Crystal record: VCrGaC (P3m1)

This crystal was built from VMnGaC (P63mc) by replacing Mn by Cr, then rearranging the V and Cr atoms into a pattern of space group P3m1.

VASP relaxed the cell in r2SCAN, with PBE PAW potentials (C, V_sv, Cr, Ga_d), a 520 eV cutoff, Gaussian smearing of 0.1 eV. That geometry also served for the hybrid HSE06 (VASP).

Computing times, on virtual CPUs of a shared Intel Xeon server
Method | k-points | One run
r2SCAN (VASP) | 13×13×1 | not given
r2SCAN (GPAW) | 13×13×1 | 4.1 min on 8 CPUs
OFR2 (VASP) | 13×13×1 | not given
HSE06 (VASP) | 12×12×1 | not given
One run is the wall time to compute the 16-atom cell from scratch, at fixed geometry with those k-points, plus any analysis of its bands, orbitals and charges, which differs between methods. HSE06 (VASP) takes its exact exchange from every second k-point along each axis.

The properties listed below are for a state with no moment on Cr. The formation energy's elemental references include diamond-cubic C. HSE06 tends to make a metal's bands too wide and its moments too large, so a GGA is often nearer to measurement. The density of states is a broadened average over interpolated bands, and can be 20% or more from the value at the Fermi level itself.

Formation energy (eV/atom): r2SCAN gives −0.312
Volume per atom (Å³): r2SCAN gives 11.37
Density of states within 0.4 eV of E_F (states/eV per atom): r2SCAN gives 0.72, HSE06 gives 0.42

It has no band gap in r2SCAN, and the states at the Fermi level are mainly Cr d and V d. It has none in HSE06 either.

A sample of this composition has been made, with a cell that fits P63/mmc (Kubitza, 2023).

At 0 K, the machine-learned potential MACE-MPA-0 finds no imaginary vibration in a supercell of 64 atoms. In r2SCAN another ordering, of space group P-3m1, lies 6 meV/atom lower.

The crystal is trigonal (P3m1). Its primitive cell in POSCAR format:
VCrGaC
1.0
2.8965 0 0
-1.4482 2.5084 0
0 0 25.0402
C V Cr Ga
4 4 4 4
Direct
0 0 0.2035
0 0 0.7095
0 0 0.4534
0 0 0.9536
0.3333 0.6667 0.998
0.3333 0.6667 0.4978
0.6667 0.3333 0.248
0.3333 0.6667 0.6651
0.6667 0.3333 0.7507
0.3333 0.6667 0.1623
0.6667 0.3333 0.4123
0.6667 0.3333 0.9123
0.3333 0.6667 0.3318
0.3333 0.6667 0.8315
0.6667 0.3333 0.0818
0.6667 0.3333 0.5814